Relaxed structures: Nb2MoRu4Ag

In Nb2MoRu4Ag, one Ag atom in 4 was replaced by Cu or Pd. All runs used one cell of 32 atoms, in which the atoms and the lattice relaxed.

Nb2MoRu4Ag (P4/mmm), relaxed in PBEsol:
{"group": "P4/mmm", "cell": {"a": 4.264, "c": 6.623}, "sites": [["Ag", "1c", 0.5, 0.5, 0], ["Mo", "1d", 0.5, 0.5, 0.5], ["Nb", "1a", 0, 0, 0], ["Nb", "1b", 0, 0, 0.5], ["Ru", "4i", 0, 0.5, 0.2625]]}

Nb2MoRu4Ag (P4/mmm), relaxed in r2SCAN:
{"group": "P4/mmm", "cell": {"a": 4.351, "c": 6.472}, "sites": [["Ag", "1c", 0.5, 0.5, 0], ["Mo", "1d", 0.5, 0.5, 0.5], ["Nb", "1a", 0, 0, 0], ["Nb", "1b", 0, 0, 0.5], ["Ru", "4i", 0, 0.5, 0.261]]}

Nb2MoRu4Ag (P4/mmm), relaxed in HSE06:
{"group": "P4/mmm", "cell": {"a": 4.36, "c": 6.357}, "sites": [["Ag", "1c", 0.5, 0.5, 0], ["Mo", "1d", 0.5, 0.5, 0.5], ["Nb", "1a", 0, 0, 0], ["Nb", "1b", 0, 0, 0.5], ["Ru", "4i", 0, 0.5, 0.2619]]}

Cu substituting for Ag in Nb2MoRu4Ag (P4/mmm), 1 in 4, relaxed in PBEsol:
{"group": "I4/mmm", "cell": {"a": 8.624, "c": 12.812}, "sites": [["Ag", "2a", 0, 0, 0], ["Ag", "4c", 0, 0.5, 0], ["Cu", "2b", 0, 0, 0.5], ["Mo", "4d", 0, 0.5, 0.25], ["Mo", "4e", 0, 0, 0.25], ["Nb", "8f", 0.25, 0.25, 0.25], ["Nb", "8h", 0.2482, 0.2482, 0.5], ["Ru", "16n", 0, 0.2446, 0.373], ["Ru", "16n", 0, 0.2509, 0.1305]]}

Cu substituting for Ag in Nb2MoRu4Ag (P4/mmm), 1 in 4, relaxed in r2SCAN:
{"group": "I4/mmm", "cell": {"a": 8.712, "c": 12.778}, "sites": [["Ag", "2a", 0, 0, 0], ["Ag", "4c", 0, 0.5, 0], ["Cu", "2b", 0, 0, 0.5], ["Mo", "4d", 0, 0.5, 0.25], ["Mo", "4e", 0, 0, 0.2508], ["Nb", "8f", 0.25, 0.25, 0.25], ["Nb", "8h", 0.248, 0.248, 0.5], ["Ru", "16n", 0, 0.2446, 0.373], ["Ru", "16n", 0, 0.2507, 0.1306]]}

Cu substituting for Ag in Nb2MoRu4Ag (P4/mmm), 1 in 4, relaxed in HSE06:
{"group": "I4/mmm", "cell": {"a": 8.708, "c": 12.621}, "sites": [["Ag", "2b", 0, 0, 0.5], ["Ag", "4c", 0, 0.5, 0], ["Cu", "2a", 0, 0, 0], ["Mo", "4d", 0, 0.5, 0.25], ["Mo", "4e", 0, 0, 0.249], ["Nb", "8f", 0.25, 0.25, 0.25], ["Nb", "8h", 0.2482, 0.2482, 0], ["Ru", "16n", 0, 0.2449, 0.1278], ["Ru", "16n", 0, 0.2506, 0.3687]]}

Pd substituting for Ag in Nb2MoRu4Ag (P4/mmm), 1 in 4, relaxed in PBEsol:
{"group": "I4/mmm", "cell": {"a": 7.996, "c": 14.861}, "sites": [["Ag", "2b", 0, 0, 0.5], ["Ag", "4c", 0, 0.5, 0], ["Mo", "4d", 0, 0.5, 0.25], ["Mo", "4e", 0, 0, 0.255], ["Nb", "8f", 0.25, 0.25, 0.25], ["Nb", "8h", 0.2471, 0.2471, 0], ["Pd", "2a", 0, 0, 0], ["Ru", "16n", 0, 0.2461, 0.126], ["Ru", "16n", 0, 0.2522, 0.3736]]}
